KCuH2O2 (Amm2)

This crystal was derived from NaLiH2O2 (Amm2; itself made from NaOH by substitution) by replacing Na by K, then replacing Li by Cu.

Method
We optimised the atoms and lattice with plane-wave PBE in VASP, keeping the symmetry. For comparison we relaxed it with the machine-learned potential SevenNet-l3i5.

Computing times, on virtual CPUs of a shared server
Method | k-points | One run
PBE (VASP) | 10×10×10 | 3.8 min on 2 CPUs
SevenNet-l3i5 | n/a | under 1 s on 1 CPU
One run is the wall time to compute the 6-atom cell from scratch, at fixed geometry with those k-points, plus any analysis of its bands, orbitals and charges, which differs between methods.

A machine-learned potential finds that this structure, once disturbed, distorts and gains at least 263 meV per atom. The density of states is a broadened average over interpolated bands, and can be 20% or more from the value at the Fermi level itself. The orbitals' densities at the program's own Fermi level add up to more than the PBE density of states. Two such values in three are over 10% too low, and some by half.

Structure
The crystal is orthorhombic (Amm2). Its primitive cell in extended XYZ format, in Å:
6
Lattice="3.651 0 0 0 1.8709 5.5109 0 -1.8709 5.5109" pbc="T T T"
H 0 0 10.399
H 1.826 0 0.46
Cu 0 0 7.4
O 1.826 0 1.432
O 0 0 9.421
K 1.826 0 3.954

Stability
At 0 K, SevenNet-l3i5 finds it unstable, with imaginary vibration at the zone centre (down to 503i cm⁻¹).

Properties
Method | Formation energy (eV/atom) | Volume per atom (Å³) | Density of states at E_F (states/eV per atom)
PBE | −0.685 | 12.55 | 0.12
SevenNet-l3i5 | −0.699 | 12.44 | n/a

It has no band gap in PBE, and the states at the Fermi level are mainly Cu d.